Magnetic moments of Rb2EuNb2O7 (I4/mmm)

The starting structure is that of K2SrTa2O7 (I4/mmm), with Sr replaced by Eu, K replaced by Rb, and Ta replaced by Nb.

Method
VASP relaxed the atoms and the lattice in PBE+U, with PBE PAW potentials (O, Rb_sv, Nb_pv, Eu), a 520 eV cutoff, Gaussian smearing of 0.05 eV, U = 6 eV on Eu f and 4×4×4 k-points along the computed cell's own vectors. The spins are collinear and spin–orbit coupling is left out, so no moment has an orbital part. An atom's moment is the part within a sphere round it, so the atoms' moments needn't add up to the cell's. In a test, a search of spin orders like the one below ended with antiparallel spins for three in four known antiferromagnets, and with parallel ones for seven in eight ferromagnets.

Computing times, on virtual CPUs of a shared server
Method | k-points | Work | Runs | Total CPU time
PBE+U (VASP) | 4×4×4 | 1 cell of 24 atoms, relaxed | 7 | 41 h
A total includes any relaxation, mostly from another method's geometry, and further runs for band edges, spin states, other properties or references, whose cells and meshes can differ.

The PBE+U formation energy is against the pure elements, each relaxed by the same method. It includes the fitted corrections of Wang et al. (2021) that the Materials Project uses: −0.687 eV for each O. In a test on known compounds, such values lay typically 0.05 eV per atom from measured enthalpies, and over 0.18 in one case of ten. It doesn't show whether the crystal is stable against other compounds.

Structure
The crystal is tetragonal (I4/mmm). Its 24-atom cell in fractional coordinates:
a, b, c = 5.752, 5.752, 11.772 Å; α, β, γ = 75.86°, 90°, 90°
O 0.5 0 0
O 0.5 0.1751 0.6499
O 0.5 0.8249 0.3501
O 0.25 0.8338 0.8324
O 0.75 0.8338 0.8324
O 0.25 0.1662 0.1676
O 0.75 0.1662 0.1676
O 0 0.5 0
O 0 0.6751 0.6499
O 0 0.3249 0.3501
O 0.75 0.3338 0.8324
O 0.25 0.3338 0.8324
O 0.75 0.6662 0.1676
O 0.25 0.6662 0.1676
Rb 0.5 0.6908 0.6183
Rb 0.5 0.3092 0.3817
Rb 0 0.1908 0.6183
Rb 0 0.8092 0.3817
Nb 0.5 0.9074 0.1853
Nb 0.5 0.0926 0.8147
Nb 0 0.4074 0.1853
Nb 0 0.5926 0.8147
Eu 0 0 0
Eu 0.5 0.5 0

Spin moments in μB, in the same order of atoms:
PBE+U: 0.00 0.00 0.00 0.00 0.00 0.00 0.00 0.00 0.00 0.00 0.00 0.00 0.00 0.00 0.00 0.00 0.00 0.00 0.00 0.00 0.00 0.00 6.64 −6.64

Results
Property | Method and value
Net spin moment of the 24-atom cell | PBE+U gives 0.00 μB
Formation energy | PBE+U gives −2.931 eV/atom
Volume | PBE+U gives 15.74 Å³ per atom

In PBE+U the state given has antiparallel spins that cancel, and no gap or one of under 0.1 eV. Its spins started with sizes of 7 μB on Eu. The cell was doubled to hold this order. The crystal was first relaxed from a start with parallel spins, and two other patterns of signs were then tried at that geometry. The lower lay 3 meV per atom of Eu below the first state, so it was relaxed in its turn and is the one given. The first had parallel spins, with a net moment of 13.83 μB for this cell. So small a difference leaves the true order open. The relaxation kept the symmetry of the atoms and their starting spins. Any distortions of under 0.02 Å were then averaged out.